Relaxed structures: ZrO2

Films of ZrO2 with (001) faces were cut to different thicknesses. Each has the bulk's composition, and bare surfaces. The in-plane lattice was held at the bulk's, and all atoms relaxed.

The (001) surface of ZrO2 (I41/amd), 5.4 Å film, relaxed in PBE (VASP):
6
Lattice="4.0323 0 0 0 4.0323 0 0 0 16.7456" pbc="T T F"
O 0 0 6.507
Zr 0 2.016 7.075
O 2.016 2.016 7.592
O 0 2.016 9.153
Zr 2.016 2.016 9.671
O 2.016 0 10.239

The (001) surface of ZrO2 (I41/amd), 8.1 Å film, relaxed in PBE (VASP):
9
Lattice="4.0323 0 0 0 4.0323 0 0 0 19.4383" pbc="T T F"
O 0 0 6.519
Zr 0 2.016 7.073
O 2.016 2.016 7.578
O 0 2.016 9.176
Zr 2.016 2.016 9.719
O 2.016 0 10.262
O 2.016 2.016 11.861
Zr 2.016 0 12.365
O 0 0 12.92

The (001) surface of ZrO2 (I41/amd), 10.8 Å film, relaxed in PBE (VASP):
12
Lattice="4.0323 0 0 0 4.0323 0 0 0 22.1309" pbc="T T F"
O 0 0 6.515
Zr 0 2.016 7.071
O 2.016 2.016 7.574
O 0 2.016 9.176
Zr 2.016 2.016 9.711
O 2.016 0 10.248
O 2.016 2.016 11.883
Zr 2.016 0 12.42
O 0 0 12.955
O 2.016 0 14.557
Zr 0 0 15.06
O 0 2.016 15.616

The (001) surface of ZrO2 (I41/amd), 13.5 Å film, relaxed in PBE (VASP):
15
Lattice="4.0323 0 0 0 4.0323 0 0 0 24.8236" pbc="T T F"
O 0 0 6.514
Zr 0 2.016 7.07
O 2.016 2.016 7.574
O 0 2.016 9.174
Zr 2.016 2.016 9.71
O 2.016 0 10.245
O 2.016 2.016 11.883
Zr 2.016 0 12.412
O 0 0 12.94
O 2.016 0 14.578
Zr 0 0 15.114
O 0 2.016 15.65
O 0 0 17.25
Zr 0 2.016 17.754
O 2.016 2.016 18.31
